Computed properties of AgCu2Al (Imm2)

The starting structure is that of Cu3Al (Fm-3m), with 1/3 of the Cu replaced by Ag in one ordered arrangement.

How was it computed?
The geometry is from PBEsol (VASP, 500 eV cutoff) under symmetry constraints. Values from the machine-learned potential PET-MAD-S 1.6 follow a separate relaxation.

Computing times, on virtual CPUs of a shared server
Method | k-points | One run
PBEsol (VASP) | 9×9×9 | 3.8 min on 6 CPUs
PET-MAD-S 1.6 | n/a | under 1 s on 1 CPU
One run is the wall time to compute the 12-atom cell from scratch, at fixed geometry with those k-points, plus any analysis of its bands, orbitals and charges, which differs between methods.

The density of states is a broadened average over interpolated bands, and can be 20% or more from the value at the Fermi level itself. The k-mesh alone can make changes of about 3% in the density of states, so its trend here is hardly resolved.

Where are the atoms?
The crystal is orthorhombic (Imm2). Its primitive cell in extended XYZ format, in Å:
12
Lattice="0 0 -3.7446 0 -3.7107 0 -11.5955 1.8553 -1.8723" pbc="T T T"
Al -0.05 0 -3.745
Al -3.929 -1.855 -1.872
Al -7.581 0 -3.745
Cu -3.937 0 -3.745
Cu -1.978 -1.855 -3.745
Cu -5.687 -1.855 -3.745
Cu -5.69 0 -1.872
Cu -9.756 0 -1.872
Cu -0.049 -1.855 -1.872
Ag -7.631 -1.855 -1.872
Ag -9.699 -1.855 -3.745
Ag -1.991 0 -1.872

What does the calculation predict?
Property | Method and value
Formation energy (eV/atom) | PBEsol gives −0.113, PET-MAD-S 1.6 gives −0.074
Volume per atom (Å³) | PBEsol gives 13.43, PET-MAD-S 1.6 gives 13.58
Bulk modulus (GPa) | PET-MAD-S 1.6 gives 120
Density of states within 0.4 eV of E_F (states/eV per atom) | PBEsol gives 0.29

It has no band gap in PBEsol. The force field EAM disagrees on the volume per atom, giving 14.72 Å³.

What is known of its stability?
At 0 K, PET-MAD-S 1.6 finds no imaginary vibration in a supercell of 48 atoms.